Relaxed structures: ScBN2

Biaxial strain was applied to ScBN2 in the (001) plane. Positive strain is tensile. Indices refer to the conventional cell of the ordered crystal (C2/m). The atoms and the rest of the lattice relaxed, so that the only stress is the imposed one.

ScBN2 (C2/m), -2.4% biaxial strain in the (001) plane, relaxed in PBE (VASP):
{"group": "C2/m", "cell": {"a": 10.937, "b": 2.638, "c": 5.67, "beta": 115.64}, "sites": [["B", "4i", 0.1317, 0, 0.2141], ["N", "4i", 0.0431, 0, 0.3366], ["N", "4i", 0.1886, 0.5, 0.1661], ["Sc", "4i", 0.1232, 0.5, 0.7069]]}

ScBN2 (C2/m), -1.2% biaxial strain in the (001) plane, relaxed in PBE (VASP):
{"group": "C2/m", "cell": {"a": 11.07, "b": 2.67, "c": 5.578, "beta": 115.57}, "sites": [["B", "4i", 0.132, 0, 0.2149], ["N", "4i", 0.0402, 0, 0.3303], ["N", "4i", 0.1906, 0.5, 0.1719], ["Sc", "4i", 0.123, 0.5, 0.7052]]}

ScBN2 (C2/m), +1.2% biaxial strain in the (001) plane, relaxed in PBE (VASP):
{"group": "C2/m", "cell": {"a": 11.339, "b": 2.735, "c": 5.45, "beta": 115.85}, "sites": [["B", "4i", 0.132, 0, 0.2162], ["N", "4i", 0.0386, 0, 0.3259], ["N", "4i", 0.1914, 0.5, 0.1773], ["Sc", "4i", 0.1228, 0.5, 0.7031]]}

ScBN2 (C2/m), +2.4% biaxial strain in the (001) plane, relaxed in PBE (VASP):
{"group": "C2/m", "cell": {"a": 11.474, "b": 2.767, "c": 5.397, "beta": 116.11}, "sites": [["B", "4i", 0.1316, 0, 0.2162], ["N", "4i", 0.0388, 0, 0.3258], ["N", "4i", 0.1909, 0.5, 0.1781], ["Sc", "4i", 0.123, 0.5, 0.7014]]}

ScBN2 (C2/m), +2.4% biaxial strain in the (001) plane, other dimensions held, relaxed in PBE (VASP):
{"group": "C2/m", "cell": {"a": 11.474, "b": 2.767, "c": 5.533, "beta": 116.19}, "sites": [["B", "4i", 0.1327, 0, 0.2204], ["N", "4i", 0.0413, 0, 0.3322], ["N", "4i", 0.19, 0.5, 0.1766], ["Sc", "4i", 0.1218, 0.5, 0.705]]}
